Cubic PbAsO3 from first principles

This crystal was derived from PbBiO3 (Fm-3m; itself made from BaBiO3 by substitution) by replacing Bi by Sb, then replacing Sb by As.

The geometry is from PBEsol (VASP, 520 eV cutoff) under symmetry constraints. Single-point runs followed with the hybrid HSE06@PBE (GPAW). Values from the machine-learned potential MACE-MPA-0 follow a separate relaxation.

Computing times, on virtual CPUs of a shared server
Method | k-points | One run
PBEsol (VASP) | 7×7×7 | not given
HSE06@PBE (GPAW) | 4×4×4 | 2.5 min on 4 CPUs
MACE-MPA-0 | n/a | under 1 s on 1 CPU
One run is the wall time to compute the 10-atom cell from scratch, at fixed geometry with those k-points, plus any analysis of its bands, orbitals and charges, which differs between methods.

A machine-learned potential finds that this structure, once disturbed, distorts and gains at least 161 meV per atom. Spin-orbit coupling is left out of the properties listed below, though the crystal holds Pb.

The crystal is cubic (Fm-3m). Its primitive cell in POSCAR format:
PbAsO3
1.0
0 3.9552 3.9552
3.9552 0 3.9552
3.9552 3.9552 0
O Pb As
6 2 2
Direct
0.7629 0.7629 0.2371
0.2371 0.2371 0.7629
0.2371 0.7629 0.7629
0.7629 0.2371 0.2371
0.7629 0.2371 0.7629
0.2371 0.7629 0.2371
0.75 0.75 0.75
0.25 0.25 0.25
0.5 0.5 0.5
0 0 0

As has 6 O at 1.88 to 2.08 Å.

Band gap (eV): PBEsol gives 0.53, HSE06@PBE gives 1.19
Formation energy (eV/atom): PBEsol gives −1.145, MACE-MPA-0 gives −1.158
Volume per atom (Å³): PBEsol gives 12.37, MACE-MPA-0 gives 13.21
Harmonic-mean electron mass (m_e): PBEsol gives 0.240

In PBEsol the gap is indirect; the valence edge is mainly O p and As s; the conduction edge is mainly As p, As s and O p.

At 0 K, MACE-MPA-0 finds it unstable, with imaginary vibration at the zone centre (down to 167i cm⁻¹).